Relaxed structures: CaYPd5Si2

In CaYPd5Si2, one Y atom in 4 was replaced by Sc or La. All runs used one cell of 36 atoms, in which the atoms and the lattice relaxed.

CaYPd5Si2 (P4/mmm), relaxed in r2SCAN:
{"group": "P4/mmm", "cell": {"a": 4.165, "c": 8.864}, "sites": [["Ca", "1a", 0, 0, 0], ["Pd", "1c", 0.5, 0.5, 0], ["Pd", "4i", 0, 0.5, 0.2349], ["Si", "2h", 0.5, 0.5, 0.3663], ["Y", "1b", 0, 0, 0.5]]}

CaYPd5Si2 (P4/mmm), relaxed in PBEsol:
{"group": "P4/mmm", "cell": {"a": 4.122, "c": 8.829}, "sites": [["Ca", "1a", 0, 0, 0], ["Pd", "1c", 0.5, 0.5, 0], ["Pd", "4i", 0, 0.5, 0.2335], ["Si", "2h", 0.5, 0.5, 0.3666], ["Y", "1b", 0, 0, 0.5]]}

Sc substituting for Y in CaYPd5Si2 (P4/mmm), 1 in 4, relaxed in r2SCAN:
{"group": "I4/mmm", "cell": {"a": 8.289, "c": 17.764}, "sites": [["Ca", "4d", 0, 0.5, 0.25], ["Ca", "4e", 0, 0, 0.2507], ["Pd", "8f", 0.25, 0.25, 0.25], ["Pd", "16n", 0, 0.2475, 0.1319], ["Pd", "16n", 0, 0.2505, 0.368], ["Sc", "2a", 0, 0, 0], ["Si", "16m", 0.2486, 0.2486, 0.0661], ["Y", "2b", 0, 0, 0.5], ["Y", "4c", 0, 0.5, 0]]}

Sc substituting for Y in CaYPd5Si2 (P4/mmm), 1 in 4, relaxed in PBEsol:
{"group": "I4/mmm", "cell": {"a": 8.208, "c": 17.69}, "sites": [["Ca", "4d", 0, 0.5, 0.25], ["Ca", "4e", 0, 0, 0.2506], ["Pd", "8f", 0.25, 0.25, 0.25], ["Pd", "16n", 0, 0.2478, 0.1327], ["Pd", "16n", 0, 0.2505, 0.3672], ["Sc", "2a", 0, 0, 0], ["Si", "16m", 0.2487, 0.2487, 0.0661], ["Y", "2b", 0, 0, 0.5], ["Y", "4c", 0, 0.5, 0]]}

La substituting for Y in CaYPd5Si2 (P4/mmm), 1 in 4, relaxed in r2SCAN:
{"group": "I4/mmm", "cell": {"a": 8.39, "c": 17.668}, "sites": [["Ca", "4d", 0, 0.5, 0.25], ["Ca", "4e", 0, 0, 0.2492], ["La", "2a", 0, 0, 0], ["Pd", "8f", 0.25, 0.25, 0.25], ["Pd", "16n", 0, 0.2493, 0.3669], ["Pd", "16n", 0, 0.2539, 0.1336], ["Si", "16m", 0.2485, 0.2485, 0.4321], ["Y", "2b", 0, 0, 0.5], ["Y", "4c", 0, 0.5, 0]]}

La substituting for Y in CaYPd5Si2 (P4/mmm), 1 in 4, relaxed in PBEsol:
{"group": "I4/mmm", "cell": {"a": 8.302, "c": 17.595}, "sites": [["Ca", "4d", 0, 0.5, 0.25], ["Ca", "4e", 0, 0, 0.2494], ["La", "2a", 0, 0, 0], ["Pd", "8f", 0.25, 0.25, 0.25], ["Pd", "16n", 0, 0.2495, 0.3663], ["Pd", "16n", 0, 0.2532, 0.1342], ["Si", "16m", 0.2488, 0.2488, 0.4322], ["Y", "2b", 0, 0, 0.5], ["Y", "4c", 0, 0.5, 0]]}
